Relaxed structures: SnGeSiN4

One point defect at a time was put into SnGeSiN4: Ge vacancy (6-fold site); Ge-on-Sn antisite. The perfect cell has 28 atoms. Its lattice was held, and the atoms relaxed.

A neutral Ge vacancy (6-fold site) in SnGeSiN4 (Cm), 28-atom cell, spin-polarized, relaxed in PBE (VASP):
27
Lattice="-5.1666 2.9968 0.0084 -5.1666 -2.9968 0.0084 3.4285 0 9.6977" pbc="T T T"
N -7.088 0 0.485
N -4.291 -1.557 0.599
N -4.291 1.557 0.599
N -1.703 0 0.659
Si -3.397 0 1.254
Ge 0.004 0 1.833
Ge -6.926 0 2.419
N -8.702 0 3.022
N -6.014 -1.629 3.09
N -3.267 0 3.095
N -6.014 1.629 3.09
Si -1.642 0 4.292
Sn -4.215 -1.471 4.385
Sn -4.215 1.471 4.385
N -2.311 -1.508 5.342
N -2.311 1.508 5.342
N -0.083 0 5.39
N -5.08 0 5.619
Si -6.744 0 6.064
Ge -0.187 0 7.277
N -1.952 0 7.699
N -6.832 0 7.891
N -4.566 -1.435 8.031
N -4.566 1.435 8.031
Sn -2.673 -1.483 8.987
Sn -2.673 1.483 8.987
Si -5.243 0 9.051

A neutral Ge-on-Sn antisite in SnGeSiN4 (Cm), 28-atom cell, relaxed in PBE (VASP):
28
Lattice="-5.1666 2.9968 0.0084 -5.1666 -2.9968 0.0084 3.4285 0 9.6977" pbc="T T T"
N -6.989 0.057 0.483
N -4.3 1.562 0.548
N -4.227 -1.589 0.596
N -1.672 -0.08 0.61
Si -3.388 -0.046 1.213
Ge -0.016 -0.045 1.801
Ge -6.942 0.005 2.396
N -8.724 -0.011 2.976
N -3.316 -0.005 3.041
N -6.081 -1.652 3.054
N -6.082 1.637 3.076
Si -1.712 0 4.24
Sn -4.303 -1.494 4.257
Sn -4.304 1.492 4.259
N -0.155 0.004 5.374
N -2.514 -1.415 5.476
N -2.515 1.424 5.455
N -5.143 0.008 5.554
Si -6.844 -0.006 6.119
Ge -3.446 0.04 6.711
Ge -0.068 0.04 7.286
N -4.364 -1.333 7.929
N -1.861 0.085 7.907
N -6.808 -0.051 7.955
N -4.302 1.385 7.975
Sn -2.59 -1.509 9.106
Si -5.172 0.002 9.1
Ge -2.6 1.493 9.105
